Computed properties of KLiRbIrH6 (F-43m)

KLiRbIrH6 was derived from Cs2RbIrH6 (Fm-3m) by replacing 50% of the Cs by K in an ordered pattern, then replacing Cs by Li.

Structure relaxed by r2SCAN in our DFT code. Relaxed separately: the hybrid HSE06 (our DFT code) and PBEsol (VASP).

Computing times, on virtual CPUs of a shared Intel Xeon server
Method | k-points | One run
r2SCAN (our DFT code) | 5×5×5 | 58 s on 1 CPU
PBEsol (VASP) | 5×5×5 | not given
r2SCAN+SOC (our DFT code) | 5×5×5 | 86 s on 1 CPU
MS1 (VASP) | 5×5×5 | not given
B1WC (VASP) | 3×3×3 | not given
HSE06 (our DFT code) | 3×3×3 | 2.4 min on 1 CPU
One run is the wall time to compute the 10-atom cell from scratch, at fixed geometry with those k-points, plus any analysis of its bands, orbitals and charges, which differs between methods. Semilocal runs correct the energies, forces and stresses of B1WC (VASP) and HSE06 (our DFT code) for a coarse k-mesh, and a single run's time leaves them out.

A machine-learned potential finds that this structure, once disturbed, distorts and gains at least 126 meV per atom. Spin-orbit coupling is left out of the properties listed below, though the crystal holds Ir. The HSE06 k-mesh is coarse, which can put its gap about 0.05 eV off.

The crystal is cubic (F-43m). Its primitive cell in fractional coordinates:
a, b, c = 5.855, 5.855, 5.855 Å; α, β, γ = 60°, 60°, 60°
H 0.6998 0.3002 0.3002
H 0.3002 0.6998 0.6998
H 0.3002 0.6998 0.3002
H 0.6998 0.3002 0.6998
H 0.3002 0.3002 0.6998
H 0.6998 0.6998 0.3002
Rb 0 0 0
K 0.25 0.25 0.25
Li 0.75 0.75 0.75
Ir 0.5 0.5 0.5

Rb has 6 H at 2.49 Å.

At 0 K, r2SCAN finds it unstable, with imaginary vibration at the zone centre (down to 353i cm⁻¹).

Property | r2SCAN | HSE06 | PBEsol
Band gap (eV) | 4.04 | 4.89 | 3.52
Formation energy (eV/atom) | −0.339 | −0.324 | −0.297
Volume per atom (Å³) | 14.19 | 14.25 | 13.86
Harmonic-mean electron mass (m_e) | 0.492 | 0.553 | 0.457
Long-wavelength refractive index | 1.83 | n/a | 1.93
Highest TO phonon at Γ (cm⁻¹) | 2229 | 2227 | 2219

In r2SCAN the gap is direct; the valence edge is mainly Ir d; the conduction edge is mainly Rb s and Ir d. Local-orbital LDA in the program SIESTA disagrees on the formation energy, giving −0.486 eV/atom.